Relaxed structures: Zn2GaMg

In Zn2GaMg, a fraction x of the Ga atoms was replaced by In. Every composition used one cell of 16 atoms with 4 of these sites, and the atoms and the lattice relaxed.

Zn2GaMg (P-1), relaxed in r2SCAN (doubtful: the k-mesh, or the interpolation on it, may be too coarse):
{"group": "P-1", "cell": {"a": 2.963, "b": 4.795, "c": 4.869, "alpha": 81.76, "beta": 89.35, "gamma": 75.25}, "sites": [["Ga", "1a", 0, 0, 0], ["Mg", "1f", 0.5, 0, 0.5], ["Zn", "2i", 0.2208, 0.4995, 0.7512]]}

Zn2GaMg (P-1), relaxed in PBEsol (doubtful: the k-mesh, or the interpolation on it, may be too coarse):
{"group": "P-1", "cell": {"a": 2.954, "b": 4.836, "c": 4.842, "alpha": 81.68, "beta": 73.59, "gamma": 89.96}, "sites": [["Ga", "1a", 0, 0, 0], ["Mg", "1e", 0.5, 0.5, 0], ["Zn", "2i", 0.2414, 0.7528, 0.4997]]}

Zn2GaMg (P-1), relaxed in r2SCAN+D3(BJ) (doubtful: the k-mesh, or the interpolation on it, may be too coarse):
{"group": "P-1", "cell": {"a": 2.929, "b": 4.774, "c": 4.824, "alpha": 81.69, "beta": 89.56, "gamma": 74.82}, "sites": [["Ga", "1a", 0, 0, 0], ["Mg", "1f", 0.5, 0, 0.5], ["Zn", "2i", 0.2291, 0.4993, 0.7516]]}

Zn2GaMg (P-1), relaxed in HSE06 (doubtful: the k-mesh, or the interpolation on it, may be too coarse):
{"group": "P-1", "cell": {"a": 2.995, "b": 4.886, "c": 4.959, "alpha": 82.34, "beta": 73.82, "gamma": 89.77}, "sites": [["Ga", "1a", 0, 0, 0], ["Mg", "1e", 0.5, 0.5, 0], ["Zn", "2i", 0.2421, 0.7511, 0.5016]]}

Zn2GaMg (P-1), relaxed in HISS (doubtful: the k-mesh, or the interpolation on it, may be too coarse):
{"group": "P-1", "cell": {"a": 2.983, "b": 4.881, "c": 4.89, "alpha": 82.14, "beta": 89.35, "gamma": 74.86}, "sites": [["Ga", "1a", 0, 0, 0], ["Mg", "1f", 0.5, 0, 0.5], ["Zn", "2i", 0.2319, 0.5, 0.7515]]}

Zn8InGa3Mg4 (P-1), relaxed in PBEsol:
{"group": "P-1", "cell": {"a": 6.35, "b": 6.486, "c": 7.412, "alpha": 111.76, "beta": 91.23, "gamma": 104.88}, "sites": [["Ga", "1f", 0.5, 0, 0.5], ["Ga", "2i", 0.2489, 0.5072, 0.25], ["In", "1a", 0, 0, 0], ["Mg", "2i", 0.1251, 0.7448, 0.6197], ["Mg", "2i", 0.3892, 0.2471, 0.8735], ["Zn", "2i", 0.0614, 0.8775, 0.3204], ["Zn", "2i", 0.1798, 0.5982, 0.9227], ["Zn", "2i", 0.3186, 0.3759, 0.5619], ["Zn", "2i", 0.447, 0.145, 0.2002]]}

Zn8InGa3Mg4 (P-1), relaxed in r2SCAN+D3(BJ):
{"group": "P-1", "cell": {"a": 6.349, "b": 6.437, "c": 7.353, "alpha": 111.94, "beta": 90.93, "gamma": 105.16}, "sites": [["Ga", "1f", 0.5, 0, 0.5], ["Ga", "2i", 0.2491, 0.5061, 0.2499], ["In", "1a", 0, 0, 0], ["Mg", "2i", 0.1262, 0.7444, 0.6195], ["Mg", "2i", 0.387, 0.2491, 0.8719], ["Zn", "2i", 0.0611, 0.8766, 0.3204], ["Zn", "2i", 0.1819, 0.6023, 0.9254], ["Zn", "2i", 0.3168, 0.3736, 0.5587], ["Zn", "2i", 0.4501, 0.1418, 0.1947]]}

Zn8InGa3Mg4 (P-1), relaxed in HSE06:
{"group": "P-1", "cell": {"a": 6.535, "b": 6.604, "c": 7.464, "alpha": 112.05, "beta": 90.32, "gamma": 105.63}, "sites": [["Ga", "1f", 0.5, 0, 0.5], ["Ga", "2i", 0.2499, 0.5056, 0.2509], ["In", "1a", 0, 0, 0], ["Mg", "2i", 0.127, 0.7448, 0.6201], ["Mg", "2i", 0.3848, 0.2508, 0.872], ["Zn", "2i", 0.061, 0.8759, 0.3195], ["Zn", "2i", 0.1846, 0.608, 0.9298], ["Zn", "2i", 0.3154, 0.3746, 0.5589], ["Zn", "2i", 0.4481, 0.1342, 0.1916]]}

Zn8InGa3Mg4 (P-1), relaxed in HISS:
{"group": "P-1", "cell": {"a": 6.513, "b": 6.565, "c": 7.422, "alpha": 111.95, "beta": 90.44, "gamma": 105.54}, "sites": [["Ga", "1f", 0.5, 0, 0.5], ["Ga", "2i", 0.2499, 0.5057, 0.2509], ["In", "1a", 0, 0, 0], ["Mg", "2i", 0.127, 0.7448, 0.6201], ["Mg", "2i", 0.3846, 0.2509, 0.872], ["Zn", "2i", 0.0612, 0.8757, 0.3193], ["Zn", "2i", 0.1846, 0.6091, 0.9307], ["Zn", "2i", 0.3156, 0.3746, 0.5586], ["Zn", "2i", 0.4474, 0.1344, 0.1922]]}

Zn4InGaMg2 (P-1), relaxed in r2SCAN:
{"group": "P-1", "cell": {"a": 4.766, "b": 5.032, "c": 6.472, "alpha": 89.32, "beta": 69.58, "gamma": 80.05}, "sites": [["Ga", "1b", 0, 0, 0.5], ["In", "1a", 0, 0, 0], ["Mg", "2i", 0.0252, 0.4815, 0.2502], ["Zn", "2i", 0.4965, 0.2677, 0.8336], ["Zn", "2i", 0.4996, 0.7486, 0.5973]]}

Zn4InGaMg2 (P-1), relaxed in PBEsol (doubtful: it relaxed to a cell whose proportions differ from the given one's by over 8%):
{"group": "P-1", "cell": {"a": 4.762, "b": 5.05, "c": 6.333, "alpha": 89.25, "beta": 70.38, "gamma": 79.42}, "sites": [["Ga", "1b", 0, 0, 0.5], ["In", "1a", 0, 0, 0], ["Mg", "2i", 0.0211, 0.4846, 0.2511], ["Zn", "2i", 0.499, 0.7485, 0.5991], ["Zn", "2i", 0.4995, 0.2634, 0.8437]]}

Zn4InGaMg2 (P-1), relaxed in HSE06:
{"group": "P-1", "cell": {"a": 4.879, "b": 5.051, "c": 6.402, "alpha": 89.72, "beta": 71.4, "gamma": 81.35}, "sites": [["Ga", "1b", 0, 0, 0.5], ["In", "1a", 0, 0, 0], ["Mg", "2i", 0.0091, 0.4907, 0.2562], ["Zn", "2i", 0.4964, 0.2712, 0.8607], ["Zn", "2i", 0.4974, 0.2496, 0.3972]]}

Zn4InGaMg2 (P-1), relaxed in HISS:
{"group": "P-1", "cell": {"a": 4.832, "b": 5.043, "c": 6.385, "alpha": 89.45, "beta": 71.54, "gamma": 81.34}, "sites": [["Ga", "1b", 0, 0, 0.5], ["In", "1a", 0, 0, 0], ["Mg", "2i", 0.0096, 0.4904, 0.2558], ["Zn", "2i", 0.4969, 0.2686, 0.8611], ["Zn", "2i", 0.4979, 0.2494, 0.3987]]}

Zn2InMg (P-1), relaxed in r2SCAN:
{"group": "P-1", "cell": {"a": 3.25, "b": 4.812, "c": 5.21, "alpha": 80.82, "beta": 89.63, "gamma": 70.31}, "sites": [["In", "1a", 0, 0, 0], ["Mg", "1f", 0.5, 0, 0.5], ["Zn", "2i", 0.2454, 0.5081, 0.7215]]}

Zn2InMg (P-1), relaxed in PBEsol (doubtful: it relaxed to a cell whose proportions differ from the given one's by over 8%):
{"group": "P-1", "cell": {"a": 3.199, "b": 4.794, "c": 5.228, "alpha": 99.79, "beta": 90.17, "gamma": 109.49}, "sites": [["In", "1a", 0, 0, 0], ["Mg", "1f", 0.5, 0, 0.5], ["Zn", "2i", 0.2464, 0.4941, 0.7254]]}

Zn2InMg (P-1), relaxed in HSE06:
{"group": "P-1", "cell": {"a": 3.3, "b": 4.885, "c": 5.218, "alpha": 98.43, "beta": 90.58, "gamma": 109.67}, "sites": [["In", "1a", 0, 0, 0], ["Mg", "1f", 0.5, 0, 0.5], ["Zn", "2i", 0.2451, 0.4929, 0.7265]]}

Zn2InMg (P-1), relaxed in HISS:
{"group": "P-1", "cell": {"a": 3.281, "b": 4.866, "c": 5.187, "alpha": 98.13, "beta": 90.29, "gamma": 109.52}, "sites": [["In", "1a", 0, 0, 0], ["Mg", "1f", 0.5, 0, 0.5], ["Zn", "2i", 0.2435, 0.4929, 0.728]]}
